Orthorhombic GeSi4C7 from first principles

The starting structure is that of C (P6_3/mmc), with 1/3 of the C replaced by Si and 1/12 of the C replaced by Ge in one ordered arrangement.

How was it computed?
The geometry is from r2SCAN+rVV10 (VASP, 520 eV cutoff) under symmetry constraints. Values from rev-vdW-DF2 (VASP) follow a separate relaxation.

Computing times, on virtual CPUs of a shared Intel Xeon server
Method | k-points | One run
r2SCAN+rVV10 (VASP) | 12×12×5 | 3.6 min on 12 CPUs
rev-vdW-DF2 (VASP) | 12×12×5 | 2.7 min on 6 CPUs
mBEEF (VASP) | 12×12×5 | 6.1 min on 4 CPUs
r2SCAN (VASP) | 12×12×5 | 9.1 min on 2 CPUs
One run is the wall time to compute the 12-atom cell from scratch, at fixed geometry with those k-points, plus any analysis of its bands, orbitals and charges, which differs between methods.

A machine-learned potential finds that this structure, once disturbed, distorts and gains at least 316 meV per atom. The formation energy's elemental references include diamond-cubic C. The density of states is a broadened average over interpolated bands, and can be 20% or more from the value at the Fermi level itself.

What does the calculation predict?
Formation energy (eV/atom): r2SCAN+rVV10 gives 0.979, rev-vdW-DF2 gives 0.971
Volume per atom (Å³): r2SCAN+rVV10 gives 13.67, rev-vdW-DF2 gives 13.35
Density of states within 0.4 eV of E_F (states/eV per atom): r2SCAN+rVV10 gives 0.19, rev-vdW-DF2 gives 0.24

It has no band gap in r2SCAN+rVV10, and the states at the Fermi level are mainly C p and Si p. The tight-binding model GFN1-xTB has no result, as it relaxes the parent to another structure.

What is known of its stability?
In r2SCAN+rVV10 it is unstable against its elements.

Where are the atoms?
data_GeSi4C7
_symmetry_space_group_name_H-M 'Amm2'
_symmetry_Int_Tables_number 38
_cell_length_a 6.882
_cell_length_b 2.87
_cell_length_c 16.609
_cell_angle_alpha 90
_cell_angle_beta 90
_cell_angle_gamma 90
loop_
_atom_site_label
_atom_site_fract_x
_atom_site_fract_y
_atom_site_fract_z
C1 0 0 0.9983
C2 0.5 0 0.5704
C3 0.5 0 0.6583
C4 0 0 0.7963
C5 0.5 0 0.2039
C6 0.5 0 0.2918
C7 0 0 0.4643
Si1 0.5 0 0.0059
Si2 0 0 0.1028
Si3 0 0 0.6951
Si4 0.5 0 0.8565
Ge1 0 0 0.3564